Relaxed structures: In2Ga2SSe3

Biaxial strain was applied to In2Ga2SSe3 in the (0001) plane. Positive strain is tensile. Indices refer to the conventional cell of the ordered crystal (R3m). The atoms and the rest of the lattice relaxed, so that the only stress is the imposed one.

In2Ga2SSe3 (R3m), -1.6% biaxial strain in the (0001) plane, relaxed in PBE+D3(BJ) (VASP):
{"group": "R3m", "cell": {"a": 3.79, "c": 49.006}, "sites": [["Ga", "3a", 0, 0, 0.5304], ["Ga", "3a", 0, 0, 0.9703], ["In", "3a", 0, 0, 0.0237], ["In", "3a", 0, 0, 0.4769], ["S", "3a", 0, 0, 0.2176], ["Se", "3a", 0, 0, 0.1146], ["Se", "3a", 0, 0, 0.613], ["Se", "3a", 0, 0, 0.7195]]}

In2Ga2SSe3 (R3m), -0.8% biaxial strain in the (0001) plane, relaxed in PBE+D3(BJ) (VASP):
{"group": "R3m", "cell": {"a": 3.821, "c": 48.745}, "sites": [["Ga", "3a", 0, 0, 0.0298], ["Ga", "3a", 0, 0, 0.4694], ["In", "3a", 0, 0, 0.5233], ["In", "3a", 0, 0, 0.9761], ["S", "3a", 0, 0, 0.7824], ["Se", "3a", 0, 0, 0.2806], ["Se", "3a", 0, 0, 0.387], ["Se", "3a", 0, 0, 0.8853]]}

In2Ga2SSe3 (R3m), +0.8% biaxial strain in the (0001) plane, relaxed in PBE+D3(BJ) (VASP):
{"group": "R3m", "cell": {"a": 3.882, "c": 48.181}, "sites": [["Ga", "3a", 0, 0, 0.531], ["Ga", "3a", 0, 0, 0.9697], ["In", "3a", 0, 0, 0.0242], ["In", "3a", 0, 0, 0.4765], ["S", "3a", 0, 0, 0.2176], ["Se", "3a", 0, 0, 0.1148], ["Se", "3a", 0, 0, 0.6129], ["Se", "3a", 0, 0, 0.7193]]}

In2Ga2SSe3 (R3m), +1.6% biaxial strain in the (0001) plane, relaxed in PBE+D3(BJ) (VASP):
{"group": "R3m", "cell": {"a": 3.913, "c": 47.89}, "sites": [["Ga", "3a", 0, 0, 0.0305], ["Ga", "3a", 0, 0, 0.4688], ["In", "3a", 0, 0, 0.5236], ["In", "3a", 0, 0, 0.9757], ["S", "3a", 0, 0, 0.7824], ["Se", "3a", 0, 0, 0.2807], ["Se", "3a", 0, 0, 0.3871], ["Se", "3a", 0, 0, 0.8851]]}

In2Ga2SSe3 (R3m), +1.6% biaxial strain in the (0001) plane, other dimensions held, relaxed in PBE+D3(BJ) (VASP):
{"group": "R3m", "cell": {"a": 3.913, "c": 48.469}, "sites": [["Ga", "3a", 0, 0, 0.0301], ["Ga", "3a", 0, 0, 0.4692], ["In", "3a", 0, 0, 0.5235], ["In", "3a", 0, 0, 0.9758], ["S", "3a", 0, 0, 0.783], ["Se", "3a", 0, 0, 0.2812], ["Se", "3a", 0, 0, 0.3866], ["Se", "3a", 0, 0, 0.8847]]}
